Relaxed structures from a DFT study of interstitial W in TiO2 (P42/mnm)

They can include metastable forms and reference structures, such as a clean host or a free molecule. Learned potentials proposed many of the starting structures, and made any amorphous part.

A periodic cell (O128Ti64W, charge +4), relaxed in r2SCAN:
193
Lattice="-9.1927 -9.1927 0 9.1927 -9.1927 0 0 -9.1927 11.8124" pbc="T T T"
Ti -0.02 -13.777 0
Ti 4.578 -13.767 0
O 1.357 -12.375 -0.001
O 5.98 -12.374 -0.001
O -1.275 -10.756 0
O -5.983 -10.574 0
O 3.167 -10.579 0
Ti 0.294 -9.264 -0.001
Ti -9.187 -9.194 0.002
W -4.818 -9.051 -0.001
O 1.388 -7.774 0
O 5.981 -7.789 0.001
O -3.385 -7.562 0
O -5.973 -6.011 0
O -1.369 -5.987 0.001
O 3.187 -6.003 0.002
Ti 0.028 -4.549 0.004
O -3.594 -10.029 1.38
O -1.074 -8.401 1.355
O -0.896 -17.481 1.47
Ti -2.301 -16.089 1.468
Ti 2.221 -16.001 1.48
O -3.699 -14.686 1.481
O 0.894 -14.675 1.468
O -5.516 -12.904 1.477
O -0.925 -12.949 1.5
O 3.674 -12.889 1.469
Ti -2.313 -11.689 1.539
Ti -6.896 -11.509 1.517
Ti 2.33 -11.508 1.487
Ti 6.887 -11.471 1.464
O -8.281 -10.084 1.477
O 0.929 -10.076 1.535
O 5.483 -10.085 1.466
O -5.531 -8.304 1.53
O 3.671 -8.29 1.478
Ti 2.294 -6.866 1.507
O 0.911 -5.465 1.476
O -3.68 -5.421 1.498
O -0.907 -3.69 1.478
Ti -2.279 -6.69 1.555
Ti 0.008 -18.378 2.933
O -3.205 -16.986 2.947
O 3.195 -15.182 2.948
O 1.384 -12.399 2.95
O -5.941 -10.597 2.935
O -1.421 -10.623 2.936
O 7.79 -10.585 2.947
Ti 4.594 -9.189 2.916
O -3.203 -7.761 2.925
O 1.327 -7.769 2.933
Ti 0.027 -4.547 2.942
O 1.392 -16.968 2.954
O -1.39 -15.196 2.955
Ti -4.628 -13.823 2.95
Ti 0.012 -13.808 3.019
Ti 4.573 -13.754 3.001
O -7.793 -12.362 2.961
O -3.233 -12.402 2.987
O 5.975 -12.369 2.951
O 3.198 -10.604 2.957
Ti -0.08 -9.203 2.991
O -1.37 -5.977 2.985
O 3.184 -6.01 2.963
Ti -4.533 -9.195 3.073
O 0.91 -19.272 4.424
O -0.909 -17.489 4.431
O 3.712 -17.49 4.42
Ti -2.292 -16.083 4.405
Ti 2.312 -16.082 4.422
O -3.706 -14.693 4.426
O 0.903 -14.691 4.447
O 5.483 -14.68 4.425
O -5.51 -12.893 4.432
O -0.902 -12.896 4.431
O 3.674 -12.884 4.444
O 8.291 -12.88 4.422
Ti 2.258 -11.492 4.418
Ti 6.886 -11.49 4.398
O 0.862 -10.086 4.402
O 5.492 -10.081 4.422
O -0.935 -8.299 4.435
O 3.672 -8.296 4.411
Ti 2.244 -6.92 4.437
O 0.902 -5.481 4.425
Ti -6.861 -11.463 4.458
Ti -2.271 -11.495 4.478
O -3.675 -10.083 4.458
Ti -2.332 -6.899 4.485
Ti 4.579 -9.185 5.824
O 1.39 -21.564 5.897
O -1.396 -19.789 5.896
O 3.19 -19.765 5.918
Ti -0.005 -18.387 5.87
O -3.218 -16.978 5.896
O 1.391 -16.995 5.9
O 5.974 -16.977 5.916
O -6.003 -15.202 5.898
O -1.408 -15.185 5.909
O 3.189 -15.202 5.914
O 7.786 -15.184 5.904
Ti -4.605 -13.795 5.881
Ti -0.008 -13.789 5.948
Ti 4.58 -13.797 5.934
O -3.202 -12.389 5.911
O 1.387 -12.371 5.914
O 5.989 -12.39 5.898
O -1.395 -10.597 5.915
O 3.188 -10.573 5.893
Ti -0.005 -9.192 5.94
O 1.391 -7.803 5.911
Ti 0.002 -4.589 5.864
Ti 4.581 -18.374 5.986
Ti -2.281 -20.693 7.324
Ti -2.341 -16.098 7.336
O -0.902 -22.088 7.379
Ti 2.264 -20.676 7.398
O -3.676 -19.277 7.354
O 0.863 -19.278 7.41
O -5.48 -17.49 7.39
O -0.936 -17.492 7.376
O 3.67 -17.488 7.399
Ti -6.876 -16.077 7.382
Ti 2.242 -16.108 7.368
Ti 6.894 -16.081 7.412
O -8.289 -14.69 7.365
O -3.71 -14.68 7.389
O 0.901 -14.672 7.387
O 5.485 -14.692 7.385
O -5.518 -12.882 7.367
O -0.903 -12.88 7.391
O 3.679 -12.892 7.381
Ti -2.317 -11.485 7.406
Ti 2.326 -11.456 7.356
O -3.7 -10.08 7.389
O 0.907 -10.08 7.389
O -0.909 -8.296 7.38
Ti -4.538 -18.388 8.738
Ti 0.004 -23.004 8.79
O -3.234 -21.596 8.823
Ti -0.089 -18.401 8.819
O -1.37 -15.169 8.827
O 3.182 -15.203 8.849
Ti -4.627 -13.752 8.813
O 1.383 -21.591 8.861
O -1.422 -19.816 8.874
O 3.196 -19.796 8.855
Ti 4.571 -18.386 8.899
O -7.803 -16.968 8.857
O -3.203 -16.953 8.888
O 1.327 -16.962 8.88
O 5.986 -16.985 8.863
O -5.998 -15.182 8.863
O 7.802 -15.196 8.858
Ti 4.555 -13.821 8.863
Ti 0.018 -13.73 8.868
O -3.219 -12.367 8.859
O 1.397 -12.362 8.852
O -1.403 -10.585 8.864
O 3.249 -10.595 8.875
Ti -0.007 -9.188 8.876
O 0.894 -23.866 10.342
O -0.925 -22.14 10.312
O 3.673 -22.081 10.343
Ti -2.314 -20.881 10.268
Ti 2.309 -20.719 10.336
O 0.928 -19.27 10.276
O 5.481 -19.276 10.346
O -5.529 -17.496 10.282
O 3.672 -17.483 10.336
O 8.294 -17.48 10.342
Ti 2.274 -16.055 10.297
Ti 6.884 -16.097 10.343
Ti -6.986 -16.01 10.319
Ti -2.277 -15.876 10.262
O 0.911 -14.659 10.336
O 5.491 -14.686 10.33
O -3.68 -14.612 10.313
O -0.909 -12.883 10.334
O 3.676 -12.904 10.336
Ti -2.31 -11.475 10.343
Ti 2.284 -11.503 10.299
O 0.912 -10.084 10.332
O -3.594 -19.223 10.429
O -1.073 -17.593 10.456
O -1.398 -24.379 11.811
O -3.23 -21.591 11.811
O 7.795 -19.778 11.811
Ti -2.349 -18.387 11.81
Ti 4.571 -18.366 11.809
O -7.775 -16.986 11.81
Ti 4.551 -13.828 11.809
O 1.407 -12.369 11.811

A periodic cell (O128Ti64W, charge +2), relaxed in r2SCAN:
193
Lattice="-9.1927 -9.1927 0 9.1927 -9.1927 0 0 -9.1927 11.8124" pbc="T T T"
O 1.12 -16.718 0
O -1.366 -15.206 0.002
Ti 0.025 -13.788 0.002
Ti 4.593 -13.793 0.006
O -3.229 -12.372 0
O 1.388 -12.373 0.002
O 5.988 -12.394 0.001
O -5.721 -10.855 0
O -1.41 -10.59 0.003
O 3.209 -10.596 0.001
O 7.782 -10.596 0.002
Ti -4.241 -9.342 0
W -6.892 -9.187 0.003
Ti -0.009 -9.187 0.001
Ti 4.607 -9.198 0.002
Ti 8.84 -9.047 0.003
O -3.183 -7.791 0.001
O 1.389 -7.789 0.001
O 6.009 -7.795 0
O -5.971 -6.035 0.002
O -1.39 -5.993 0.002
O 3.211 -6.012 0.001
Ti 4.577 -4.598 0.003
O 1.377 -3.157 0
O -8.169 -9.96 1.366
O -5.615 -8.426 1.371
Ti -2.335 -16.027 1.481
Ti 2.259 -16.001 1.51
O -3.687 -14.678 1.471
O 0.925 -14.604 1.511
O -5.52 -12.974 1.51
O -0.909 -12.901 1.47
O 3.683 -12.902 1.478
Ti -6.858 -11.584 1.509
Ti -2.247 -11.541 1.489
Ti 2.301 -11.48 1.477
Ti 6.881 -11.528 1.5
O 0.902 -10.087 1.471
O 5.507 -10.089 1.485
O -0.915 -8.296 1.484
O 3.697 -8.301 1.472
Ti -2.277 -6.866 1.496
Ti 2.301 -6.9 1.474
O -3.685 -5.483 1.476
O 0.918 -5.483 1.475
O -0.91 -3.709 1.475
O -0.987 -17.493 1.568
O -3.606 -10.086 1.567
Ti 4.594 -13.794 2.949
O -5.981 -10.606 2.947
O 7.847 -10.618 2.935
Ti 0.001 -9.198 2.937
Ti 4.61 -9.186 2.936
O -3.248 -7.769 2.936
O 1.393 -7.793 2.95
Ti 0.008 -4.6 2.947
Ti 0.009 -18.38 3.022
O -3.224 -16.958 2.968
O 1.385 -16.975 2.95
O -1.401 -15.176 2.961
O 3.212 -15.191 2.975
Ti -4.588 -13.803 2.99
Ti -0.004 -13.774 2.989
O -7.805 -12.387 2.972
O -3.195 -12.403 2.96
O 1.383 -12.364 2.962
O 5.99 -12.379 2.959
O -1.369 -10.621 2.967
O 3.205 -10.591 2.951
Ti -4.602 -9.197 3.02
O -1.392 -6.006 2.958
O 3.214 -6.02 2.962
O 0.911 -19.278 4.442
O -0.894 -17.492 4.418
O 3.687 -17.493 4.441
Ti -2.302 -16.079 4.427
O 0.899 -14.684 4.434
O 5.502 -14.683 4.43
O -5.493 -12.893 4.433
O 3.696 -12.887 4.425
O 8.291 -12.897 4.428
Ti -2.296 -11.503 4.432
Ti 2.303 -11.492 4.418
Ti 6.918 -11.484 4.439
O -3.701 -10.089 4.419
O 0.91 -10.079 4.434
O 5.515 -10.084 4.42
O -0.914 -8.303 4.42
O 3.688 -8.304 4.434
Ti -2.315 -6.905 4.437
Ti 2.3 -6.896 4.419
O 0.904 -5.497 4.423
Ti 2.295 -16.081 4.455
O -3.691 -14.692 4.455
O -0.904 -12.888 4.455
Ti -6.882 -11.491 4.453
O -1.397 -19.776 5.907
Ti 4.594 -18.388 5.946
O -3.197 -16.995 5.907
O 1.388 -16.982 5.91
O -5.996 -15.188 5.908
O -1.397 -15.199 5.918
O 3.198 -15.189 5.908
Ti -4.597 -13.783 5.93
Ti -0.003 -13.799 5.929
Ti 4.601 -13.78 5.886
O -7.79 -12.389 5.906
O -3.198 -12.38 5.919
O 1.401 -12.389 5.908
O 5.996 -12.379 5.897
O -5.982 -10.596 5.911
O -1.397 -10.585 5.909
O 3.211 -10.596 5.906
Ti 0.005 -9.19 5.869
Ti 4.593 -9.196 5.865
O -3.196 -7.801 5.907
O 1.388 -7.789 5.904
O -1.395 -6.006 5.897
Ti 0.003 -4.601 5.885
Ti 0.006 -18.382 5.951
O -0.903 -22.078 7.359
Ti -2.293 -20.691 7.386
Ti 2.298 -20.682 7.395
O -3.701 -19.278 7.396
O 0.91 -19.274 7.381
O -5.505 -17.492 7.374
O -0.917 -17.494 7.394
O 3.689 -17.498 7.382
Ti -6.904 -16.084 7.361
Ti -2.32 -16.095 7.374
Ti 2.294 -16.086 7.397
Ti 6.896 -16.076 7.384
O -8.293 -14.684 7.382
O -3.693 -14.681 7.386
O 0.903 -14.691 7.391
O 5.503 -14.69 7.36
O -5.497 -12.888 7.391
O -0.903 -12.895 7.386
O 3.7 -12.895 7.382
Ti -2.279 -11.48 7.378
Ti 2.305 -11.496 7.358
O -3.68 -10.082 7.395
O 0.913 -10.086 7.374
O -0.892 -8.298 7.397
Ti -0.007 -22.966 8.825
O -1.37 -19.813 8.847
Ti -4.607 -18.392 8.794
O 5.969 -16.958 8.848
O -5.981 -15.189 8.84
Ti 4.603 -13.806 8.825
O 1.387 -12.387 8.843
Ti 0.011 -9.188 8.796
O -3.193 -21.595 8.854
O 1.384 -21.557 8.853
O 3.206 -19.784 8.865
Ti -0.011 -18.392 8.879
Ti 4.597 -18.379 8.878
O -7.807 -16.973 8.866
O -3.249 -16.961 8.88
O 1.393 -16.987 8.864
O -1.392 -15.2 8.856
O 3.215 -15.213 8.853
O 7.794 -15.176 8.855
Ti -4.602 -13.786 8.868
Ti 0 -13.788 8.867
O -3.203 -12.38 8.857
O -1.345 -10.618 8.88
O 3.213 -10.605 8.867
O -3.606 -19.278 10.247
O 8.205 -17.495 10.248
O 0.926 -23.793 10.304
O -0.907 -22.092 10.344
O 3.681 -22.095 10.34
Ti -2.258 -20.744 10.332
Ti 2.298 -20.677 10.34
O 0.901 -19.278 10.343
O 5.514 -19.282 10.332
O -0.909 -17.49 10.33
O 3.697 -17.491 10.344
Ti -2.286 -16.053 10.314
Ti 2.298 -16.096 10.338
Ti -6.93 -15.994 10.305
Ti 6.847 -16.038 10.326
O -3.685 -14.678 10.34
O 0.916 -14.676 10.337
O 5.508 -14.678 10.344
O 3.673 -12.973 10.305
O -0.909 -12.904 10.34
Ti 2.337 -11.585 10.303
Ti -2.318 -11.519 10.318
O -5.616 -17.617 10.448
O 1.026 -9.959 10.447
Ti 0.003 -13.786 11.809

A periodic cell (O128Ti64W), relaxed in r2SCAN:
193
Lattice="-9.1927 -9.1927 0 9.1927 -9.1927 0 0 -9.1927 11.8124" pbc="T T T"
O -1.38 -15.208 0.003
Ti 0.059 -13.831 0.003
O -3.216 -12.371 0.002
O 1.397 -12.384 0.004
O 5.97 -12.399 0.003
O -5.651 -10.818 0.006
O -1.395 -10.595 0.004
O 3.208 -10.602 0.003
O 7.75 -10.615 0.005
Ti -4.195 -9.329 0.002
W -6.896 -9.199 0.002
Ti -0.002 -9.19 0.001
Ti 4.597 -9.197 0.005
Ti 8.793 -9.056 0.003
O -3.153 -7.77 0
O 1.388 -7.785 0.002
O 5.99 -7.792 0.001
O -5.978 -6.012 0.003
O -1.375 -5.988 0.002
O 3.199 -6.003 0.001
Ti -4.619 -4.628 0.007
Ti 4.536 -4.554 0.003
O 1.382 -3.187 0.001
O -8.246 -9.945 1.389
O -5.549 -8.443 1.392
Ti 2.276 -16.099 1.466
Ti -2.358 -16.015 1.488
O -3.704 -14.668 1.468
O 0.927 -14.638 1.512
O -5.526 -12.944 1.513
O -0.895 -12.91 1.466
O 3.682 -12.905 1.487
Ti -2.231 -11.553 1.489
Ti -6.878 -11.479 1.463
Ti 2.306 -11.489 1.488
Ti 6.853 -11.548 1.497
O 0.908 -10.088 1.472
O 5.494 -10.089 1.488
O -0.906 -8.297 1.485
O 3.688 -8.3 1.473
Ti 2.295 -6.894 1.481
Ti -2.252 -6.847 1.498
O -3.683 -5.484 1.477
O 0.916 -5.482 1.484
O -0.917 -3.709 1.477
O -1.028 -17.495 1.574
O -3.569 -10.082 1.576
O 7.824 -10.629 2.943
Ti 0.01 -9.201 2.944
Ti 4.6 -9.186 2.943
O -3.227 -7.761 2.942
Ti -0.017 -18.402 3.008
O -3.242 -16.95 2.972
O 1.382 -17.002 2.959
O -1.408 -15.175 2.959
O 3.221 -15.217 2.965
Ti -4.606 -13.787 2.976
Ti 0.008 -13.785 2.975
Ti 4.572 -13.82 2.955
O -7.821 -12.361 2.968
O -3.19 -12.402 2.958
O 1.385 -12.371 2.964
O 5.978 -12.391 2.97
O -5.982 -10.577 2.958
O -1.355 -10.629 2.97
O 3.203 -10.593 2.957
Ti -4.583 -9.178 3.008
O 1.394 -7.793 2.955
O -1.383 -5.995 2.966
O 3.21 -6.015 2.963
Ti 0.033 -4.575 2.952
O 0.893 -19.284 4.447
O -0.906 -17.485 4.431
O 3.7 -17.485 4.447
Ti -2.305 -16.081 4.435
Ti 2.286 -16.091 4.417
O 0.903 -14.689 4.431
O 5.501 -14.686 4.438
O -5.502 -12.887 4.432
O -0.901 -12.892 4.449
O 3.688 -12.897 4.429
O 8.288 -12.897 4.437
Ti -6.885 -11.483 4.416
Ti -2.296 -11.499 4.434
Ti 2.304 -11.496 4.444
Ti 6.904 -11.497 4.438
O -3.693 -10.095 4.431
O 0.91 -10.082 4.437
O 5.512 -10.084 4.42
O -0.912 -8.303 4.419
O 3.686 -8.304 4.438
Ti -2.304 -6.895 4.438
Ti 2.301 -6.896 4.438
O 0.909 -5.493 4.428
O -3.697 -14.686 4.451
O -1.399 -19.782 5.908
Ti 0 -18.378 5.94
Ti 4.593 -18.394 5.936
O -3.198 -16.99 5.909
O 1.385 -16.985 5.909
O -5.998 -15.19 5.912
O -1.395 -15.191 5.914
O 3.194 -15.19 5.906
Ti -4.6 -13.794 5.921
Ti 0 -13.786 5.92
Ti 4.596 -13.793 5.899
O -7.792 -12.39 5.906
O -3.203 -12.384 5.914
O 1.402 -12.389 5.911
O 5.99 -12.389 5.903
O -5.986 -10.592 5.911
O -1.401 -10.589 5.911
O 3.211 -10.594 5.909
Ti 0.002 -9.186 5.881
Ti 4.595 -9.201 5.877
O -3.197 -7.798 5.906
O 1.39 -7.795 5.907
O -1.394 -6.002 5.903
Ti 0.004 -4.592 5.896
O -0.9 -22.086 7.367
Ti -2.292 -20.691 7.382
Ti 2.295 -20.684 7.377
O -3.69 -19.286 7.387
O 0.91 -19.276 7.379
O -5.49 -17.487 7.37
O -0.917 -17.495 7.397
O 3.686 -17.497 7.381
Ti -6.904 -16.095 7.398
Ti -2.308 -16.083 7.379
Ti 2.291 -16.084 7.375
Ti 6.891 -16.08 7.382
O -8.287 -14.692 7.385
O -3.694 -14.682 7.381
O 0.908 -14.682 7.389
O 5.497 -14.687 7.368
O -5.506 -12.894 7.389
O -0.906 -12.893 7.38
O 3.693 -12.891 7.387
Ti -2.293 -11.491 7.379
Ti 2.309 -11.489 7.404
O -3.685 -10.083 7.398
O 0.895 -10.094 7.37
O -0.904 -8.291 7.385
Ti 0.008 -22.984 8.841
O -1.355 -19.822 8.845
Ti -4.581 -18.371 8.809
O 5.952 -16.951 8.848
O -1.383 -15.188 8.847
Ti 4.586 -13.794 8.845
Ti -0.013 -9.208 8.809
O -3.189 -21.597 8.859
O 1.386 -21.564 8.854
O 3.202 -19.786 8.862
Ti -0.004 -18.393 8.874
Ti 4.585 -18.378 8.874
O -7.807 -17.002 8.86
O -3.229 -16.95 8.875
O 1.392 -16.987 8.86
O -5.969 -15.218 8.851
O 3.21 -15.209 8.853
O 7.786 -15.177 8.859
Ti -4.628 -13.809 8.865
Ti 0.025 -13.758 8.864
O -3.214 -12.391 8.851
O 1.374 -12.362 8.852
O -1.371 -10.625 8.876
O 3.214 -10.576 8.858
O -3.567 -19.275 10.242
O 8.166 -17.497 10.242
O 0.93 -23.829 10.305
O -0.892 -22.104 10.349
O 3.679 -22.098 10.334
Ti -2.238 -20.757 10.327
Ti 2.3 -20.684 10.336
O 0.907 -19.279 10.344
O 5.502 -19.282 10.332
O -0.899 -17.49 10.329
O 3.687 -17.491 10.346
Ti -6.91 -16.096 10.349
Ti 2.29 -16.09 10.33
Ti -2.258 -16.032 10.319
Ti 6.827 -16.026 10.327
O -3.681 -14.678 10.34
O 0.914 -14.674 10.331
O -0.914 -12.902 10.341
O 3.67 -12.942 10.306
Ti -2.343 -11.537 10.318
O -5.545 -17.634 10.429
O 5.491 -14.67 10.351
Ti 2.321 -11.477 10.356
O 0.95 -9.944 10.423
O 1.064 -25.957 11.811
Ti 0.023 -13.758 11.811

A periodic cell (O128Ti64W, charge +6), relaxed in r2SCAN:
193
Lattice="-9.1927 -9.1927 0 9.1927 -9.1927 0 0 -9.1927 11.8124" pbc="T T T"
O 1.405 -16.978 0.009
O -1.39 -15.158 0.007
O 3.171 -15.16 -0.001
Ti 0.021 -13.78 0.021
O 3.196 -10.579 0.011
O -6.027 -10.524 0.011
Ti 4.606 -9.179 0.001
O 1.465 -7.81 0.018
Ti 0.034 -4.566 0.018
Ti 4.547 -4.624 0.02
O -3.195 -3.21 0.003
O 1.411 -3.194 0.001
Ti 4.566 -13.77 0.056
O -3.194 -12.441 0.084
W -4.77 -9.188 0.083
Ti 0.217 -9.191 0.078
O -1.412 -5.957 0.056
Ti 6.899 -11.489 1.445
O -3.73 -10.077 1.392
O -5.481 -8.226 1.438
O -3.714 -5.556 1.448
O -0.895 -17.478 1.476
Ti -2.301 -16.075 1.454
Ti 2.204 -15.976 1.471
O -3.715 -14.693 1.485
O 0.872 -14.663 1.49
O -5.51 -12.872 1.474
O 3.711 -12.892 1.497
O -0.872 -12.816 1.454
Ti -2.227 -11.469 1.529
Ti 2.338 -11.517 1.47
O -8.293 -10.103 1.47
O 0.894 -10.137 1.505
O 5.503 -10.09 1.473
O -0.863 -8.3 1.454
O 3.718 -8.273 1.479
Ti -2.256 -6.955 1.544
Ti 2.333 -6.871 1.542
O 0.911 -5.496 1.476
O -0.877 -3.689 1.484
Ti -6.967 -11.543 1.576
Ti 0.014 -18.399 2.921
O 1.415 -16.988 2.931
O -1.4 -15.16 2.943
O 3.192 -15.185 2.949
Ti -4.592 -13.752 2.948
O 6.009 -12.406 2.944
O -3.187 -12.347 2.917
O -5.988 -10.579 2.929
O 3.201 -10.585 2.944
Ti 4.606 -9.185 2.915
O -3.193 -7.834 2.941
O 1.412 -7.792 2.95
O -1.402 -6.021 2.933
Ti -0.013 -4.63 2.941
O -3.183 -16.986 2.957
Ti 4.641 -13.833 2.979
Ti -0.02 -13.75 3.013
O -7.795 -12.4 2.984
O 1.406 -12.399 2.955
O -1.417 -10.554 2.96
O 7.796 -10.588 2.952
Ti 0.003 -9.164 3.015
O 3.202 -5.976 2.971
Ti -4.571 -9.234 3.11
O 0.911 -19.277 4.428
O -0.882 -17.467 4.416
O 3.707 -17.489 4.428
Ti -2.284 -16.08 4.377
Ti 2.283 -16.092 4.392
O -3.673 -14.681 4.417
O 0.884 -14.69 4.42
O 5.511 -14.696 4.439
O -5.468 -12.876 4.438
O -0.908 -12.886 4.444
O 3.718 -12.888 4.418
O 8.286 -12.89 4.419
Ti 2.314 -11.492 4.386
Ti 6.901 -11.491 4.371
O 0.9 -10.092 4.432
O 5.496 -10.101 4.417
O -0.891 -8.279 4.439
O 3.705 -8.29 4.427
O 0.886 -5.498 4.434
Ti -6.858 -11.476 4.49
Ti -2.287 -11.512 4.479
O -3.698 -10.106 4.456
Ti -2.297 -6.902 4.491
Ti 2.302 -6.895 4.464
Ti -0.015 -18.358 5.848
Ti 4.616 -9.205 5.825
O -1.41 -19.758 5.9
O 3.21 -19.774 5.923
O -3.177 -17.012 5.901
O 1.416 -16.982 5.911
O -5.995 -15.179 5.905
O -1.395 -15.211 5.935
O 3.203 -15.176 5.882
O 7.789 -15.172 5.91
Ti -4.551 -13.843 5.89
Ti 0.013 -13.811 5.944
Ti 4.592 -13.771 5.914
Ti 9.184 -13.758 5.859
O -7.777 -12.394 5.899
O -3.183 -12.402 5.917
O 1.4 -12.401 5.89
O 6.003 -12.369 5.924
O -1.405 -10.586 5.906
O 3.197 -10.586 5.905
Ti 0.002 -9.202 5.941
O -3.188 -7.799 5.91
O 1.405 -7.794 5.915
Ti 4.601 -18.365 6.005
Ti -2.304 -20.659 7.306
O 0.909 -19.327 7.347
Ti -2.273 -16.147 7.32
Ti 2.331 -16.046 7.32
Ti 2.275 -11.488 7.3
O -0.877 -22.023 7.4
Ti 2.337 -20.721 7.402
O -3.735 -19.281 7.407
O -0.851 -17.494 7.41
O 3.715 -17.461 7.396
O -5.485 -17.445 7.356
Ti -6.922 -16.065 7.387
Ti 6.899 -16.069 7.416
O -8.299 -14.683 7.366
O -3.71 -14.747 7.408
O 0.911 -14.69 7.391
O 5.481 -14.693 7.379
O -5.478 -12.894 7.365
O -0.879 -12.884 7.381
O 3.686 -12.882 7.381
Ti -2.292 -11.494 7.408
O -3.689 -10.089 7.398
O 0.891 -10.105 7.384
O -0.894 -8.286 7.392
Ti -4.775 -18.416 8.73
Ti 0.032 -22.983 8.785
O -3.199 -21.619 8.792
Ti 0.259 -18.378 8.771
O 1.471 -16.993 8.846
O -1.411 -15.145 8.808
Ti -4.632 -13.759 8.82
Ti 4.546 -13.812 8.846
O 1.421 -21.597 8.862
O 3.196 -19.77 8.853
Ti 4.607 -18.375 8.908
O -7.769 -16.997 8.863
O 6.001 -16.971 8.872
O -6.01 -15.174 8.867
O 3.198 -15.172 8.869
O 7.803 -15.163 8.857
Ti 0.007 -13.765 8.866
O -3.194 -12.403 8.858
O 1.397 -12.402 8.853
O -1.395 -10.597 8.869
O 3.141 -10.567 8.858
Ti -0.016 -9.187 8.877
O -1.526 -19.647 8.989
O -3.067 -17.151 9.012
Ti -2.222 -18.429 10.246
O 0.888 -23.874 10.336
O -0.87 -22.092 10.33
O 3.706 -22.07 10.334
Ti 2.34 -20.703 10.343
O 0.909 -19.297 10.335
O 5.496 -19.287 10.342
O 3.708 -17.471 10.343
O 8.304 -17.47 10.336
O -0.753 -17.342 10.35
Ti 6.889 -16.055 10.339
Ti -6.967 -16.01 10.329
Ti 2.319 -16.044 10.345
Ti -2.257 -15.715 10.335
O -3.735 -14.677 10.339
O 0.893 -14.707 10.339
O 5.523 -14.64 10.338
O -0.906 -12.913 10.339
O 3.705 -12.849 10.342
Ti 2.221 -11.553 10.289
Ti -2.304 -11.493 10.34
O 0.9 -10.1 10.344
Ti -2.389 -21.101 10.353
O -3.84 -19.42 10.372
O -5.464 -17.472 10.388
O -1.534 -19.65 11.656
O -3.1 -17.167 11.668
Ti -0.006 -27.557 11.802
O 1.418 -21.598 11.81
O 6.002 -16.972 11.804
O 3.197 -15.176 11.811
O -1.398 -10.594 11.806
